Triclinic C5H10N10S2 from first principles

C5H10N10S2 was derived from C5H10N10O2 (P-1) by replacing O by S.

Our DFT code relaxed the cell in r2SCAN+D3(BJ), with our DFT code's soft PAW datasets, plane waves to 500 eV, Gaussian smearing of 0.02 eV. A copy was also relaxed with the hybrid HSE06+D3(BJ) (our DFT code).

Computing times, on virtual CPUs of a shared AMD EPYC server
Method | k-points | One run
r2SCAN+D3(BJ) (our DFT code) | 3×3×2 | 62 s on 2 CPUs
r2SCAN+D4 (VASP) | 3×3×2 | not given
TASK (VASP) | 3×3×2 | not given
HISS (our DFT code) | 2×2×2 | 2.3 min on 2 CPUs
HSE06+D3(BJ) (our DFT code) | 2×2×2 | 1.8 min on 2 CPUs
One run is the wall time to compute the 54-atom cell from scratch, at fixed geometry with those k-points, plus any analysis of its bands, orbitals and charges, which differs between methods. Semilocal runs correct the energies, forces and stresses of HISS (our DFT code) and HSE06+D3(BJ) (our DFT code) for a coarse k-mesh, and a single run's time leaves them out.

An atom moved by 1.4 Å as the cell relaxed, so its bonds may not be those that it was built with. The cell's proportions changed by 27% as it relaxed. Relaxed with rVV10 (VASP) in place of rVV10 (our DFT code), this cell has proportions that differ by 3%, so its geometry is uncertain. The formation energy's elemental references include diamond-cubic C and the S8 molecule. HSE06+D3(BJ) (our DFT code): In tests on layered crystals, this functional made a layer's own lattice about 1% too small, and put the layers about 3% too close. The HSE06+D3(BJ) k-mesh is coarse, which can put its gap about 0.05 eV off.

The crystal is triclinic (P-1). Its primitive cell in extended XYZ format, in Å:
54
Lattice="7.4614 0.8263 -0.3302 -0.2334 8.2869 -0.1164 -1.6243 -3.1084 10.3403" pbc="T T T"
H 4.755 2.098 1.184
H 0.849 3.907 8.71
H 4.806 3.616 2.099
H 0.797 2.389 7.794
H 2.618 3.068 3.163
H 2.986 2.937 6.731
H 2.509 3.075 1.394
H 3.095 2.929 8.499
H 2.942 0.57 1.629
H 2.661 5.434 8.265
H 2.602 0.802 3.248
H 3.001 5.202 6.646
H 0.749 1.58 1.1
H 4.854 4.425 8.794
H 0.451 1.598 2.856
H 5.152 4.407 7.038
H 0.62 7.38 2.761
H 4.984 -1.375 7.132
H 6.89 0.431 1.624
H -1.287 5.574 8.269
C 4.457 2.58 2.113
C 1.147 3.425 7.78
C 2.949 2.57 2.251
C 2.655 3.435 7.643
C 0.957 1.08 2.045
C 4.647 4.925 7.849
C 0.52 -0.361 1.994
C 5.084 6.366 7.9
C 2.284 0.072 6.035
C 3.319 5.933 3.859
N 5.2 2.633 5.38
N 0.404 3.372 4.514
N 5.131 2.307 4.297
N 0.473 3.698 5.597
N 5.144 1.818 3.175
N 0.46 4.187 6.718
N 2.422 1.177 2.295
N 3.181 4.827 7.599
N 0.826 7.317 0.646
N 4.778 -1.313 9.248
N 1.107 6.129 0.666
N 4.497 -0.124 9.228
N 1.426 5.05 0.519
N 4.178 0.955 9.374
N 2.501 0.662 5.05
N 3.102 5.343 4.843
N 2.286 -0.628 7.141
N 3.317 6.632 2.752
N 1.134 -0.675 7.819
N 4.47 6.68 2.075
S -0.25 0.075 7.29
S 5.854 5.93 2.603
S 1.196 -1.575 9.234
S 4.407 7.579 0.66

Band gap (eV): r2SCAN+D3(BJ) gives 1.33, HSE06+D3(BJ) gives 2.20
Formation energy (eV/atom): r2SCAN+D3(BJ) gives 0.182, HSE06+D3(BJ) gives 0.200
Volume per atom (Å³): r2SCAN+D3(BJ) gives 11.74, HSE06+D3(BJ) gives 11.99
Bulk modulus (GPa): HSE06+D3(BJ) gives 8

In r2SCAN+D3(BJ) the gap is nearly direct; the valence edge is mainly S p; the conduction edge is mainly N p and S p. In VASP, rVV10 gives a volume per atom of 11.40 Å³ (while in our DFT code it gives 11.72 Å³).

At 0 K, r2SCAN+D3(BJ) finds no imaginary vibration at the zone centre. In r2SCAN+D3(BJ) it is unstable against its elements.